Relaxed structures: ScYN2

One point defect at a time was put into ScYN2: N vacancy (next to 2 Sc and 4 Y); N vacancy (next to 4 Sc and 2 Y); Sc interstitial. The perfect cell has 32 atoms. Its lattice was held, and the atoms relaxed.

A neutral N vacancy (next to 2 Sc and 4 Y) in ScYN2 (P4/mmm), 32-atom cell, relaxed in PBEsol (VASP):
{"group": "I4/mmm", "cell": {"a": 9.378, "c": 9.348}, "sites": [["N", "2a", 0, 0, 0], ["N", "4c", 0, 0.5, 0], ["N", "8h", 0.2488, 0.2488, 0.5], ["N", "16n", 0, 0.2485, 0.2502], ["Sc", "4d", 0, 0.5, 0.25], ["Sc", "4e", 0, 0, 0.2357], ["Sc", "8f", 0.25, 0.25, 0.25], ["Y", "8i", 0, 0.2517, 0], ["Y", "8j", 0, 0.2534, 0.5]]}

A neutral N vacancy (next to 4 Sc and 2 Y) in ScYN2 (P4/mmm), 32-atom cell, relaxed in PBEsol (VASP):
{"group": "I4/mmm", "cell": {"a": 9.378, "c": 9.348}, "sites": [["N", "2b", 0, 0, 0.5], ["N", "4c", 0, 0.5, 0], ["N", "8h", 0.248, 0.248, 0.5], ["N", "16n", 0, 0.2495, 0.2464], ["Sc", "8i", 0, 0.2651, 0], ["Sc", "8j", 0, 0.2464, 0.5], ["Y", "4d", 0, 0.5, 0.25], ["Y", "4e", 0, 0, 0.2498], ["Y", "8f", 0.25, 0.25, 0.25]]}

A neutral Sc interstitial in ScYN2 (P4/mmm), 32-atom cell, spin-polarized, relaxed in PBEsol (VASP):
{"group": "Fmm2", "cell": {"a": 13.262, "b": 13.262, "c": 9.348}, "sites": [["N", "8c", 0, 0.1189, 0.8568], ["N", "8c", 0, 0.1305, 0.3778], ["N", "8d", 0.1226, 0, 0.1332], ["N", "8d", 0.1392, 0, 0.6298], ["N", "16e", 0.1241, 0.2414, 0.1214], ["N", "16e", 0.2462, 0.1259, 0.3776], ["Sc", "4a", 0, 0, 0.7175], ["Sc", "8c", 0, 0.1164, 0.1342], ["Sc", "8c", 0, 0.1642, 0.6039], ["Sc", "16e", 0.2486, 0.1249, 0.1305], ["Y", "8d", 0.1212, 0, 0.3849], ["Y", "8d", 0.143, 0, 0.8963], ["Y", "16e", 0.1272, 0.2458, 0.8702]]}
